Relaxed structures: Cs2K2HgSb2

In Cs2K2HgSb2, every K atom was replaced by Na or Rb. Each began in the structure of Cs2K2HgSb2, and the atoms and the lattice relaxed within its symmetry.

Cs2K2HgSb2 (R-3m), relaxed in LDA (SIESTA):
{"group": "R-3m", "cell": {"a": 5.876, "c": 31.249}, "sites": [["Cs", "6c", 0, 0, 0.2036], ["Hg", "3a", 0, 0, 0], ["K", "6c", 0, 0, 0.379], ["Sb", "6c", 0, 0, 0.0842]]}

Cs2Na2HgSb2 (R-3m), unstable to distortion according to a learned potential, relaxed in r2SCAN (VASP):
{"group": "R-3m", "cell": {"a": 5.739, "c": 33.214}, "sites": [["Cs", "6c", 0, 0, 0.2028], ["Hg", "3a", 0, 0, 0], ["Na", "6c", 0, 0, 0.3875], ["Sb", "6c", 0, 0, 0.0799]]}

Cs2Rb2HgSb2 (R-3m), relaxed in r2SCAN (VASP):
{"group": "R-3m", "cell": {"a": 6.353, "c": 31.813}, "sites": [["Cs", "6c", 0, 0, 0.2057], ["Hg", "3a", 0, 0, 0], ["Rb", "6c", 0, 0, 0.3793], ["Sb", "6c", 0, 0, 0.0839]]}

Cs2Rb2HgSb2 (R-3m), relaxed in LDA (SIESTA):
{"group": "R-3m", "cell": {"a": 6.032, "c": 30.919}, "sites": [["Cs", "6c", 0, 0, 0.2046], ["Hg", "3a", 0, 0, 0], ["Rb", "6c", 0, 0, 0.3768], ["Sb", "6c", 0, 0, 0.0853]]}

Cs2Rb2HgSb2 (R-3m), held on the lattice of Cs2K2HgSb2, relaxed in PBEsol (VASP):
{"group": "R-3m", "cell": {"a": 6.105, "c": 31.595}, "sites": [["Cs", "6c", 0, 0, 0.2046], ["Hg", "3a", 0, 0, 0], ["Rb", "6c", 0, 0, 0.3787], ["Sb", "6c", 0, 0, 0.0841]]}

Cs2Rb2HgSb2 (R-3m), held on the lattice of Cs2K2HgSb2, relaxed in r2SCAN (VASP):
{"group": "R-3m", "cell": {"a": 6.176, "c": 32.164}, "sites": [["Cs", "6c", 0, 0, 0.2043], ["Hg", "3a", 0, 0, 0], ["Rb", "6c", 0, 0, 0.377], ["Sb", "6c", 0, 0, 0.0829]]}

Cs2Rb2HgSb2 (R-3m), held on the lattice of Cs2K2HgSb2, relaxed in HSE06 (VASP):
{"group": "R-3m", "cell": {"a": 6.229, "c": 32.033}, "sites": [["Cs", "6c", 0, 0, 0.2054], ["Hg", "3a", 0, 0, 0], ["Rb", "6c", 0, 0, 0.3806], ["Sb", "6c", 0, 0, 0.0834]]}
